Relaxed structures: VRu

Films of VRu with (110) faces were cut to different thicknesses. Each has the bulk's composition, and bare surfaces. The in-plane lattice was held at the bulk's, and all atoms relaxed.

The (110) surface of VRu (Pm-3m), 4.2 Å film, relaxed in r2SCAN:
4
Lattice="2.986 0 0 0 4.2228 0 0 0 15.1006" pbc="T T F"
V 0 2.111 6.485
Ru 1.493 0 6.646
Ru 1.493 2.111 8.455
V 0 0 8.615

The (110) surface of VRu (Pm-3m), 4.2 Å film, relaxed in PBEsol:
4
Lattice="2.9705 0 0 0 4.2009 0 0 0 15.1006" pbc="T T F"
V 0 2.1 6.489
Ru 1.485 0 6.644
Ru 1.485 2.1 8.456
V 0 0 8.612

The (110) surface of VRu (Pm-3m), 4.2 Å film, relaxed in r2SCAN+SOC:
4
Lattice="2.9862 0 0 0 4.2231 0 0 0 15.1006" pbc="T T F"
V 0 2.112 6.486
Ru 1.493 0 6.645
Ru 1.493 2.112 8.456
V 0 0 8.614

The (110) surface of VRu (Pm-3m), 8.4 Å film, relaxed in r2SCAN:
8
Lattice="2.986 0 0 0 4.2228 0 0 0 19.3017" pbc="T T F"
V 0 2.111 6.413
Ru 1.493 0 6.624
V 0 0 8.543
Ru 1.493 2.111 8.592
Ru 1.493 0 10.71
V 0 2.111 10.759
Ru 1.493 2.111 12.678
V 0 0 12.889

The (110) surface of VRu (Pm-3m), 8.4 Å film, relaxed in PBEsol:
8
Lattice="2.9705 0 0 0 4.2009 0 0 0 19.3017" pbc="T T F"
V 0 2.1 6.44
Ru 1.485 0 6.634
V 0 0 8.556
Ru 1.485 2.1 8.594
Ru 1.485 0 10.708
V 0 2.1 10.746
Ru 1.485 2.1 12.668
V 0 0 12.862

The (110) surface of VRu (Pm-3m), 8.4 Å film, relaxed in r2SCAN+SOC:
8
Lattice="2.9862 0 0 0 4.2231 0 0 0 19.3017" pbc="T T F"
V 0 2.112 6.413
Ru 1.493 0 6.623
V 0 0 8.542
Ru 1.493 2.112 8.592
Ru 1.493 0 10.71
V 0 2.112 10.76
Ru 1.493 2.112 12.678
V 0 0 12.888

The (110) surface of VRu (Pm-3m), 12.6 Å film, relaxed in r2SCAN:
12
Lattice="2.986 0 0 0 4.2228 0 0 0 23.5029" pbc="T T F"
V 0 2.111 6.387
Ru 1.493 0 6.609
V 0 0 8.506
Ru 1.493 2.111 8.613
Ru 1.493 0 10.696
V 0 2.111 10.702
V 0 0 12.801
Ru 1.493 2.111 12.807
Ru 1.493 0 14.889
V 0 2.111 14.997
Ru 1.493 2.111 16.894
V 0 0 17.116

The (110) surface of VRu (Pm-3m), 12.6 Å film, relaxed in PBEsol:
12
Lattice="2.9705 0 0 0 4.2009 0 0 0 23.5029" pbc="T T F"
V 0 2.1 6.431
Ru 1.485 0 6.626
V 0 0 8.53
Ru 1.485 2.1 8.628
Ru 1.485 0 10.695
V 0 2.1 10.716
V 0 0 12.787
Ru 1.485 2.1 12.808
Ru 1.485 0 14.875
V 0 2.1 14.973
Ru 1.485 2.1 16.877
V 0 0 17.072

The (110) surface of VRu (Pm-3m), 12.6 Å film, relaxed in r2SCAN+SOC:
12
Lattice="2.9862 0 0 0 4.2231 0 0 0 23.5029" pbc="T T F"
V 0 2.112 6.387
Ru 1.493 0 6.608
V 0 0 8.506
Ru 1.493 2.112 8.612
Ru 1.493 0 10.696
V 0 2.112 10.701
V 0 0 12.802
Ru 1.493 2.112 12.807
Ru 1.493 0 14.89
V 0 2.112 14.997
Ru 1.493 2.112 16.895
V 0 0 17.116

The (110) surface of VRu (Pm-3m), 16.8 Å film, relaxed in r2SCAN:
16
Lattice="2.986 0 0 0 4.2228 0 0 0 27.704" pbc="T T F"
V 0 2.111 6.385
Ru 1.493 0 6.601
V 0 0 8.497
Ru 1.493 2.111 8.607
Ru 1.493 0 10.702
V 0 2.111 10.678
V 0 0 12.782
Ru 1.493 2.111 12.815
Ru 1.493 0 14.889
V 0 2.111 14.922
V 0 0 17.026
Ru 1.493 2.111 17.002
Ru 1.493 0 19.097
V 0 2.111 19.207
Ru 1.493 2.111 21.103
V 0 0 21.319

The (110) surface of VRu (Pm-3m), 16.8 Å film, relaxed in PBEsol:
16
Lattice="2.9705 0 0 0 4.2009 0 0 0 27.704" pbc="T T F"
V 0 2.1 6.439
Ru 1.485 0 6.631
V 0 0 8.535
Ru 1.485 2.1 8.632
Ru 1.485 0 10.717
V 0 2.1 10.702
V 0 0 12.785
Ru 1.485 2.1 12.825
Ru 1.485 0 14.879
V 0 2.1 14.919
V 0 0 17.002
Ru 1.485 2.1 16.987
Ru 1.485 0 19.072
V 0 2.1 19.169
Ru 1.485 2.1 21.073
V 0 0 21.265

The (110) surface of VRu (Pm-3m), 16.8 Å film, relaxed in r2SCAN+SOC:
16
Lattice="2.9862 0 0 0 4.2231 0 0 0 27.704" pbc="T T F"
V 0 2.112 6.384
Ru 1.493 0 6.599
V 0 0 8.496
Ru 1.493 2.112 8.606
Ru 1.493 0 10.702
V 0 2.112 10.677
V 0 0 12.783
Ru 1.493 2.112 12.815
Ru 1.493 0 14.889
V 0 2.112 14.921
V 0 0 17.027
Ru 1.493 2.112 17.002
Ru 1.493 0 19.098
V 0 2.112 19.208
Ru 1.493 2.112 21.105
V 0 0 21.32
